Relaxed structures: InGa3P2As2

Hydrostatic pressure was applied to InGa3P2As2. The atoms and the lattice relaxed at each pressure.

InGa3P2As2 (P3m1), relaxed in HSE06 (our DFT code):
{"group": "P3m1", "cell": {"a": 4.006, "c": 13.219}, "sites": [["As", "1b", "1/3", "2/3", 0.1939], ["As", "1c", "2/3", "1/3", 0.4434], ["Ga", "1b", "1/3", "2/3", 0.5068], ["Ga", "1c", "2/3", "1/3", 0.2569], ["Ga", "1c", "2/3", "1/3", 0.7432], ["In", "1b", "1/3", "2/3", 0.9944], ["P", "1b", "1/3", "2/3", 0.6869], ["P", "1c", "2/3", "1/3", 0.9225]]}

InGa3P2As2 (P3m1), relaxed in LDA (our DFT code):
{"group": "P3m1", "cell": {"a": 3.949, "c": 13.051}, "sites": [["As", "1b", "1/3", "2/3", 0.1942], ["As", "1c", "2/3", "1/3", 0.4433], ["Ga", "1b", "1/3", "2/3", 0.5068], ["Ga", "1c", "2/3", "1/3", 0.257], ["Ga", "1c", "2/3", "1/3", 0.7429], ["In", "1b", "1/3", "2/3", 0.9949], ["P", "1b", "1/3", "2/3", 0.6868], ["P", "1c", "2/3", "1/3", 0.9221]]}

InGa3P2As2 (P3m1), relaxed in vdW-DF2 (VASP):
{"group": "P3m1", "cell": {"a": 4.156, "c": 13.745}, "sites": [["As", "1b", "1/3", "2/3", 0.193], ["As", "1c", "2/3", "1/3", 0.4438], ["Ga", "1b", "1/3", "2/3", 0.5082], ["Ga", "1c", "2/3", "1/3", 0.2568], ["Ga", "1c", "2/3", "1/3", 0.744], ["In", "1b", "1/3", "2/3", 0.9929], ["P", "1b", "1/3", "2/3", 0.6872], ["P", "1c", "2/3", "1/3", 0.9222]]}

InGa3P2As2 (P3m1), relaxed in r2SCAN+D4 (VASP):
{"group": "P3m1", "cell": {"a": 3.985, "c": 13.163}, "sites": [["As", "1b", "1/3", "2/3", 0.1944], ["As", "1c", "2/3", "1/3", 0.4434], ["Ga", "1b", "1/3", "2/3", 0.5068], ["Ga", "1c", "2/3", "1/3", 0.257], ["Ga", "1c", "2/3", "1/3", 0.7429], ["In", "1b", "1/3", "2/3", 0.9948], ["P", "1b", "1/3", "2/3", 0.6866], ["P", "1c", "2/3", "1/3", 0.922]]}

InGa3P2As2 (P3m1), relaxed in optB88-vdW (CP2K):
{"group": "P3m1", "cell": {"a": 4.064, "c": 13.418}, "sites": [["As", "1b", "1/3", "2/3", 0.1938], ["As", "1c", "2/3", "1/3", 0.4438], ["Ga", "1b", "1/3", "2/3", 0.5078], ["Ga", "1c", "2/3", "1/3", 0.2565], ["Ga", "1c", "2/3", "1/3", 0.7428], ["In", "1b", "1/3", "2/3", 0.9942], ["P", "1b", "1/3", "2/3", 0.6872], ["P", "1c", "2/3", "1/3", 0.9221]]}

InGa3P2As2 (P3m1), at 1 GPa, relaxed in HSE06 (our DFT code):
{"group": "P3m1", "cell": {"a": 3.988, "c": 13.165}, "sites": [["As", "1b", "1/3", "2/3", 0.1939], ["As", "1c", "2/3", "1/3", 0.4434], ["Ga", "1b", "1/3", "2/3", 0.5068], ["Ga", "1c", "2/3", "1/3", 0.2569], ["Ga", "1c", "2/3", "1/3", 0.7431], ["In", "1b", "1/3", "2/3", 0.9946], ["P", "1b", "1/3", "2/3", 0.6869], ["P", "1c", "2/3", "1/3", 0.9224]]}

InGa3P2As2 (P3m1), at 1 GPa, relaxed in PBEsol (VASP):
{"group": "P3m1", "cell": {"a": 3.969, "c": 13.113}, "sites": [["As", "1b", "1/3", "2/3", 0.194], ["As", "1c", "2/3", "1/3", 0.4435], ["Ga", "1b", "1/3", "2/3", 0.5072], ["Ga", "1c", "2/3", "1/3", 0.2571], ["Ga", "1c", "2/3", "1/3", 0.7428], ["In", "1b", "1/3", "2/3", 0.9946], ["P", "1b", "1/3", "2/3", 0.687], ["P", "1c", "2/3", "1/3", 0.9219]]}

InGa3P2As2 (P3m1), at 1 GPa, relaxed in r2SCAN (our DFT code):
{"group": "P3m1", "cell": {"a": 3.979, "c": 13.157}, "sites": [["As", "1b", "1/3", "2/3", 0.1944], ["As", "1c", "2/3", "1/3", 0.4433], ["Ga", "1b", "1/3", "2/3", 0.5068], ["Ga", "1c", "2/3", "1/3", 0.2573], ["Ga", "1c", "2/3", "1/3", 0.7429], ["In", "1b", "1/3", "2/3", 0.9949], ["P", "1b", "1/3", "2/3", 0.6865], ["P", "1c", "2/3", "1/3", 0.9218]]}

InGa3P2As2 (P3m1), at 1 GPa, relaxed in LDA (our DFT code):
{"group": "P3m1", "cell": {"a": 3.931, "c": 13.0}, "sites": [["As", "1b", "1/3", "2/3", 0.1942], ["As", "1c", "2/3", "1/3", 0.4433], ["Ga", "1b", "1/3", "2/3", 0.5068], ["Ga", "1c", "2/3", "1/3", 0.2571], ["Ga", "1c", "2/3", "1/3", 0.7428], ["In", "1b", "1/3", "2/3", 0.9951], ["P", "1b", "1/3", "2/3", 0.6868], ["P", "1c", "2/3", "1/3", 0.9219]]}

InGa3P2As2 (P3m1), at 1 GPa, relaxed in vdW-DF2 (VASP):
{"group": "P3m1", "cell": {"a": 4.128, "c": 13.661}, "sites": [["As", "1b", "1/3", "2/3", 0.193], ["As", "1c", "2/3", "1/3", 0.4437], ["Ga", "1b", "1/3", "2/3", 0.5082], ["Ga", "1c", "2/3", "1/3", 0.2569], ["Ga", "1c", "2/3", "1/3", 0.7439], ["In", "1b", "1/3", "2/3", 0.9931], ["P", "1b", "1/3", "2/3", 0.6872], ["P", "1c", "2/3", "1/3", 0.922]]}

InGa3P2As2 (P3m1), at 1 GPa, relaxed in r2SCAN+D4 (VASP):
{"group": "P3m1", "cell": {"a": 3.965, "c": 13.104}, "sites": [["As", "1b", "1/3", "2/3", 0.1944], ["As", "1c", "2/3", "1/3", 0.4433], ["Ga", "1b", "1/3", "2/3", 0.5068], ["Ga", "1c", "2/3", "1/3", 0.2571], ["Ga", "1c", "2/3", "1/3", 0.7428], ["In", "1b", "1/3", "2/3", 0.995], ["P", "1b", "1/3", "2/3", 0.6866], ["P", "1c", "2/3", "1/3", 0.9219]]}

InGa3P2As2 (P3m1), at 1 GPa, relaxed in optB88-vdW (CP2K):
{"group": "P3m1", "cell": {"a": 4.042, "c": 13.353}, "sites": [["As", "1b", "1/3", "2/3", 0.1938], ["As", "1c", "2/3", "1/3", 0.4436], ["Ga", "1b", "1/3", "2/3", 0.5078], ["Ga", "1c", "2/3", "1/3", 0.2565], ["Ga", "1c", "2/3", "1/3", 0.7428], ["In", "1b", "1/3", "2/3", 0.9944], ["P", "1b", "1/3", "2/3", 0.6872], ["P", "1c", "2/3", "1/3", 0.9219]]}

InGa3P2As2 (P3m1), at 2 GPa, relaxed in HSE06 (our DFT code):
{"group": "P3m1", "cell": {"a": 3.971, "c": 13.115}, "sites": [["As", "1b", "1/3", "2/3", 0.194], ["As", "1c", "2/3", "1/3", 0.4433], ["Ga", "1b", "1/3", "2/3", 0.5068], ["Ga", "1c", "2/3", "1/3", 0.257], ["Ga", "1c", "2/3", "1/3", 0.743], ["In", "1b", "1/3", "2/3", 0.9948], ["P", "1b", "1/3", "2/3", 0.6869], ["P", "1c", "2/3", "1/3", 0.9223]]}

InGa3P2As2 (P3m1), at 2 GPa, relaxed in PBEsol (VASP):
{"group": "P3m1", "cell": {"a": 3.951, "c": 13.062}, "sites": [["As", "1b", "1/3", "2/3", 0.194], ["As", "1c", "2/3", "1/3", 0.4434], ["Ga", "1b", "1/3", "2/3", 0.5072], ["Ga", "1c", "2/3", "1/3", 0.2571], ["Ga", "1c", "2/3", "1/3", 0.7427], ["In", "1b", "1/3", "2/3", 0.9949], ["P", "1b", "1/3", "2/3", 0.687], ["P", "1c", "2/3", "1/3", 0.9217]]}

InGa3P2As2 (P3m1), at 2 GPa, relaxed in r2SCAN (our DFT code):
{"group": "P3m1", "cell": {"a": 3.962, "c": 13.107}, "sites": [["As", "1b", "1/3", "2/3", 0.1944], ["As", "1c", "2/3", "1/3", 0.4433], ["Ga", "1b", "1/3", "2/3", 0.5068], ["Ga", "1c", "2/3", "1/3", 0.2573], ["Ga", "1c", "2/3", "1/3", 0.7428], ["In", "1b", "1/3", "2/3", 0.9952], ["P", "1b", "1/3", "2/3", 0.6865], ["P", "1c", "2/3", "1/3", 0.9217]]}

InGa3P2As2 (P3m1), at 2 GPa, relaxed in LDA (our DFT code):
{"group": "P3m1", "cell": {"a": 3.915, "c": 12.953}, "sites": [["As", "1b", "1/3", "2/3", 0.1942], ["As", "1c", "2/3", "1/3", 0.4432], ["Ga", "1b", "1/3", "2/3", 0.5069], ["Ga", "1c", "2/3", "1/3", 0.2572], ["Ga", "1c", "2/3", "1/3", 0.7427], ["In", "1b", "1/3", "2/3", 0.9953], ["P", "1b", "1/3", "2/3", 0.6867], ["P", "1c", "2/3", "1/3", 0.9218]]}

InGa3P2As2 (P3m1), at 2 GPa, relaxed in vdW-DF2 (VASP):
{"group": "P3m1", "cell": {"a": 4.103, "c": 13.587}, "sites": [["As", "1b", "1/3", "2/3", 0.1931], ["As", "1c", "2/3", "1/3", 0.4437], ["Ga", "1b", "1/3", "2/3", 0.5081], ["Ga", "1c", "2/3", "1/3", 0.257], ["Ga", "1c", "2/3", "1/3", 0.7437], ["In", "1b", "1/3", "2/3", 0.9935], ["P", "1b", "1/3", "2/3", 0.6871], ["P", "1c", "2/3", "1/3", 0.9219]]}

InGa3P2As2 (P3m1), at 2 GPa, relaxed in r2SCAN+D4 (VASP):
{"group": "P3m1", "cell": {"a": 3.948, "c": 13.056}, "sites": [["As", "1b", "1/3", "2/3", 0.1944], ["As", "1c", "2/3", "1/3", 0.4433], ["Ga", "1b", "1/3", "2/3", 0.5069], ["Ga", "1c", "2/3", "1/3", 0.2571], ["Ga", "1c", "2/3", "1/3", 0.7428], ["In", "1b", "1/3", "2/3", 0.9952], ["P", "1b", "1/3", "2/3", 0.6866], ["P", "1c", "2/3", "1/3", 0.9218]]}

InGa3P2As2 (P3m1), at 2 GPa, relaxed in optB88-vdW (CP2K):
{"group": "P3m1", "cell": {"a": 4.022, "c": 13.293}, "sites": [["As", "1b", "1/3", "2/3", 0.1939], ["As", "1c", "2/3", "1/3", 0.4436], ["Ga", "1b", "1/3", "2/3", 0.5078], ["Ga", "1c", "2/3", "1/3", 0.2566], ["Ga", "1c", "2/3", "1/3", 0.7426], ["In", "1b", "1/3", "2/3", 0.9946], ["P", "1b", "1/3", "2/3", 0.6871], ["P", "1c", "2/3", "1/3", 0.9218]]}

InGa3P2As2 (P3m1), at 4 GPa, relaxed in HSE06 (our DFT code):
{"group": "P3m1", "cell": {"a": 3.939, "c": 13.023}, "sites": [["As", "1b", "1/3", "2/3", 0.194], ["As", "1c", "2/3", "1/3", 0.4432], ["Ga", "1b", "1/3", "2/3", 0.5069], ["Ga", "1c", "2/3", "1/3", 0.2571], ["Ga", "1c", "2/3", "1/3", 0.7428], ["In", "1b", "1/3", "2/3", 0.9951], ["P", "1b", "1/3", "2/3", 0.6868], ["P", "1c", "2/3", "1/3", 0.922]]}

InGa3P2As2 (P3m1), at 4 GPa, relaxed in PBEsol (VASP):
{"group": "P3m1", "cell": {"a": 3.918, "c": 12.969}, "sites": [["As", "1b", "1/3", "2/3", 0.1941], ["As", "1c", "2/3", "1/3", 0.4433], ["Ga", "1b", "1/3", "2/3", 0.5072], ["Ga", "1c", "2/3", "1/3", 0.2572], ["Ga", "1c", "2/3", "1/3", 0.7425], ["In", "1b", "1/3", "2/3", 0.9952], ["P", "1b", "1/3", "2/3", 0.6869], ["P", "1c", "2/3", "1/3", 0.9214]]}

InGa3P2As2 (P3m1), at 4 GPa, relaxed in LDA (our DFT code):
{"group": "P3m1", "cell": {"a": 3.884, "c": 12.866}, "sites": [["As", "1b", "1/3", "2/3", 0.1943], ["As", "1c", "2/3", "1/3", 0.4432], ["Ga", "1b", "1/3", "2/3", 0.5069], ["Ga", "1c", "2/3", "1/3", 0.2573], ["Ga", "1c", "2/3", "1/3", 0.7425], ["In", "1b", "1/3", "2/3", 0.9957], ["P", "1b", "1/3", "2/3", 0.6867], ["P", "1c", "2/3", "1/3", 0.9215]]}

InGa3P2As2 (P3m1), at 4 GPa, relaxed in vdW-DF2 (VASP):
{"group": "P3m1", "cell": {"a": 4.058, "c": 13.451}, "sites": [["As", "1b", "1/3", "2/3", 0.1932], ["As", "1c", "2/3", "1/3", 0.4435], ["Ga", "1b", "1/3", "2/3", 0.5081], ["Ga", "1c", "2/3", "1/3", 0.2571], ["Ga", "1c", "2/3", "1/3", 0.7434], ["In", "1b", "1/3", "2/3", 0.9939], ["P", "1b", "1/3", "2/3", 0.6871], ["P", "1c", "2/3", "1/3", 0.9217]]}

InGa3P2As2 (P3m1), at 4 GPa, relaxed in r2SCAN+D4 (VASP):
{"group": "P3m1", "cell": {"a": 3.918, "c": 12.971}, "sites": [["As", "1b", "1/3", "2/3", 0.1944], ["As", "1c", "2/3", "1/3", 0.4432], ["Ga", "1b", "1/3", "2/3", 0.5069], ["Ga", "1c", "2/3", "1/3", 0.2573], ["Ga", "1c", "2/3", "1/3", 0.7426], ["In", "1b", "1/3", "2/3", 0.9955], ["P", "1b", "1/3", "2/3", 0.6866], ["P", "1c", "2/3", "1/3", 0.9215]]}

InGa3P2As2 (P3m1), at 4 GPa, relaxed in optB88-vdW (CP2K):
{"group": "P3m1", "cell": {"a": 3.985, "c": 13.186}, "sites": [["As", "1b", "1/3", "2/3", 0.1939], ["As", "1c", "2/3", "1/3", 0.4435], ["Ga", "1b", "1/3", "2/3", 0.5078], ["Ga", "1c", "2/3", "1/3", 0.2568], ["Ga", "1c", "2/3", "1/3", 0.7424], ["In", "1b", "1/3", "2/3", 0.995], ["P", "1b", "1/3", "2/3", 0.6871], ["P", "1c", "2/3", "1/3", 0.9215]]}
